Crystal record: GeBi2SeTe3 (R3m)

GeBi2SeTe3 was modelled from GeSb2SeTe3 (R3m; itself made from GeSb2Te4 by substitution) by replacing Sb by Bi.

Method
We optimised the atoms and lattice with plane-wave rev-vdW-DF2 in Quantum ESPRESSO, keeping the symmetry.

Computing times, on virtual CPUs of a shared server
Method | k-points | One run
rev-vdW-DF2 (Quantum ESPRESSO) | 11×11×11 | 5.5 min on 16 CPUs
r2SCAN+rVV10 (VASP) | 11×11×11 | not given
One run is the wall time to compute the 7-atom cell from scratch, at fixed geometry with those k-points, plus any analysis of its bands, orbitals and charges, which differs between methods.

The density of states is a broadened average over interpolated bands, and can be 20% or more from the value at the Fermi level itself. The orbitals' densities at the program's own Fermi level add up to more than the rev-vdW-DF2 density of states. Two such values in three are over 10% too low, and some by half.

Structure
{"space_group": "R3m (No. 160, hexagonal axes)", "abc_angstrom": [4.286, 4.286, 39.852], "angles": [90, 90, 120], "sites": [["Ge", "3a", 0, 0, 0.0028], ["Se", "3a", 0, 0, 0.4301], ["Bi", "3a", 0, 0, 0.8606], ["Bi", "3a", 0, 0, 0.135], ["Te", "3a", 0, 0, 0.5745], ["Te", "3a", 0, 0, 0.7063], ["Te", "3a", 0, 0, 0.2906]]}

Properties
Method | Formation energy (eV/atom) | Volume per atom (Å³) | Density of states at E_F (states/eV per atom)
rev-vdW-DF2 | −0.038 | 30.19 | 0.19

It has no band gap in rev-vdW-DF2, and the states at the Fermi level are mainly Te p and Bi p.